Computed properties of CsRbCaI4 (I4mm)

CsRbCaI4 was built from CsRbCaCl4 (I4mm) by replacing Cl by I.

Method
The geometry is from r2SCAN (our DFT code, 500 eV cutoff) under symmetry constraints. Single-point runs followed with the hybrid HSE06 (VASP). Values from PBEsol (our DFT code) follow a separate relaxation.

Computing times, on virtual CPUs of a shared AMD EPYC server
Method | k-points | One run
r2SCAN (our DFT code) | 4×4×4 | 53 s on 1 CPU
PBEsol (our DFT code) | 4×4×4 | 29 s on 1 CPU
HLE17 (VASP) | 4×4×4 | not given
rSCAN (VASP) | 4×4×4 | not given
r2SCANh (VASP) | 3×3×3 | not given
HSE06 (VASP) | 3×3×3 | not given
HSE06+BSE (VASP) | 4×4×4 | not given
One run is the wall time to compute the 7-atom cell from scratch, at fixed geometry with those k-points, plus any analysis of its bands, orbitals and charges, which differs between methods. The time of a method with +BSE in its name includes its semilocal bands and screening, but not the run whose gap it borrows.

A machine-learned potential finds that this structure, once disturbed, distorts and gains at least 9 meV per atom. Spin-orbit coupling is left out of the properties listed below, though the crystal holds I. The formation energy's elemental references include the I2 molecule.

Structure
data_CsRbCaI4
_symmetry_space_group_name_H-M 'I4mm'
_symmetry_Int_Tables_number 107
_cell_length_a 6.115
_cell_length_b 6.115
_cell_length_c 18.931
_cell_angle_alpha 90
_cell_angle_beta 90
_cell_angle_gamma 90
loop_
_atom_site_label
_atom_site_fract_x
_atom_site_fract_y
_atom_site_fract_z
I1 0 0 0.5219
I2 0 0 0.1926
I3 0 0.5 0.3533
Ca1 0 0 0.3568
Rb1 0 0 0.7172
Cs1 0 0 0.9948

Properties
Band gap (eV): r2SCAN gives 4.14, HSE06 gives 4.65, PBEsol gives 3.54
Formation energy (eV/atom): r2SCAN gives −1.930, PBEsol gives −1.736
Volume per atom (Å³): r2SCAN gives 50.56, PBEsol gives 48.21
Harmonic-mean electron mass (m_e): r2SCAN gives 0.617, PBEsol gives 0.579

In r2SCAN the gap is indirect; the valence edge is mainly I p; the conduction edge is mainly Ca d. HLE17 in the program VASP disagrees on the harmonic-mean electron mass, giving 0.899 m_e. Excitons were added by the Bethe-Salpeter equation (HSE06+BSE, in VASP), on PBEsol bands moved rigidly to the gap of HSE06. In tests, such excitons' binding energies lay up to 35% above those of published calculations. The ions are held still. In a polar crystal their screening weakens the real binding, at times severalfold if it is well under 1 eV. The equation's k-mesh and limited bands can put its refractive index 5% off, or 10% near the absorption edge. HSE06's gap is often 1 to 3 eV too narrow in a wide-gap crystal, and about 1 eV in a thin film, which puts the excitons too low by as much, and an index up to 15% too high. In HSE06+BSE, the lowest direct exciton's binding energy is 0.78 eV and the mean refractive index at 589 nm is 2.00. The binding energy counts from the smallest direct gap, and that exciton is dark or weak.

Stability
At 0 K, r2SCAN finds a vibration that is very soft or unstable.